Relaxed structures: GeSi2C2Sn

In GeSi2C2Sn, every Si atom was replaced by Ti, Hf, Ta or Pb. Each began in the structure of GeSi2C2Sn, and the atoms and the lattice relaxed within its symmetry.

GeSi2C2Sn (P3m1), relaxed in LDA (Quantum ESPRESSO):
{"group": "P3m1", "cell": {"a": 3.462, "c": 8.672}, "sites": [["C", "1b", "1/3", "2/3", 0.9836], ["C", "1c", "2/3", "1/3", 0.7072], ["Ge", "1a", 0, 0, 0.3209], ["Si", "1b", "1/3", "2/3", 0.2005], ["Si", "1c", "2/3", "1/3", 0.9201], ["Sn", "1a", 0, 0, 0.6178]]}
